Crystal record: HfTaNiSi3 (Amm2)

This crystal was built from HfTiNiSi3 (Amm2; itself made from TiSi2 by substitution) by replacing Ti by Ta.

Our DFT code relaxed the cell in r2SCAN, with our DFT code's soft PAW datasets, plane waves to 500 eV, Gaussian smearing of 0.1 eV. A copy was also relaxed with the hybrid HSE06 (our DFT code) and PBEsol (our DFT code).

Computing times, on virtual CPUs of a shared AMD EPYC server
Method | k-points | One run
r2SCAN (our DFT code) | 9×10×9 | 2.1 min on 1 CPU
PBEsol (our DFT code) | 9×10×9 | 63 s on 1 CPU
SCAN (VASP) | 9×10×9 | not given
HSE12s (our DFT code) | 7×8×7 | 2.1 min on 4 CPUs
HSE06 (our DFT code) | 7×8×7 | 73 s on 4 CPUs
RPA@r2SCAN (VASP) | n/a | not given
PBEsol+DMFT (w2dynamics) | 10×10×10 | not given
One run is the wall time to compute the 6-atom cell from scratch, at fixed geometry with those k-points, plus any analysis of its bands, orbitals and charges, which differs between methods. The RPA's time for a cell covers about twenty starts of its program, on the primitive cell and several k-meshes, which count as one run. DMFT's k-points and times are for primitive cells, which can have fewer atoms, and one run covers its bands and all the iterations of its loop.

The properties listed below are for a state with no moment on Ni. HSE06 tends to make a metal's bands too wide and its moments too large, so a GGA is often nearer to measurement. The density of states is a broadened average over interpolated bands, and can be 20% or more from the value at the Fermi level itself.

The crystal is orthorhombic (Amm2). Its primitive cell in fractional coordinates:
a, b, c = 3.72, 3.625, 7.017 Å; α, β, γ = 90°, 105.37°, 90°
Si 0.4599 0.5 0.9199
Si 0.7414 0.5 0.4829
Si 0.2395 0 0.4789
Ta 0.0979 0.5 0.1958
Ni 0.5611 0 0.1222
Hf 0.9001 0 0.8003

At 0 K, r2SCAN finds no imaginary vibration at the zone centre, though the machine-learned potential MACE-MPA-0 finds it unstable, with imaginary vibration in a supercell of 24 atoms (down to 26i cm⁻¹). The RPA's numerical error is about 5 meV per atom in a crystal with a clear gap and 15 in one without, or at times three times that, so it doesn't resolve smaller differences. Its formation energies count from magnetic elements whose own energies can be 0.1 to 0.2 eV per atom off. In RPA@r2SCAN (VASP), at the r2SCAN geometry, this crystal's formation energy from the elements is −0.385 eV/atom.

Property | r2SCAN | HSE06 | PBEsol
Formation energy (eV/atom) | −0.441 | −0.470 | −0.522
Volume per atom (Å³) | 15.21 | 15.22 | 14.96
Bulk modulus (GPa) | n/a | 157 | 159
Density of states at E_F (states/eV per atom) | 0.47 | 0.31 | 0.49
Shear modulus (GPa) | n/a | 76 | 78
Debye temperature from elasticity (K) | n/a | 386 | 390

It has no band gap in r2SCAN. It has none in HSE12s or HSE06 either. Dynamical mean-field theory (PBEsol+DMFT in w2dynamics; U = 8.5 eV and J = 0.93 eV on Ni d) describes the paramagnet at 600 K. Such results depend on U and J. The paramagnet is a Fermi liquid. It has a mass enhancement of 1.1 and no large unscreened d moment.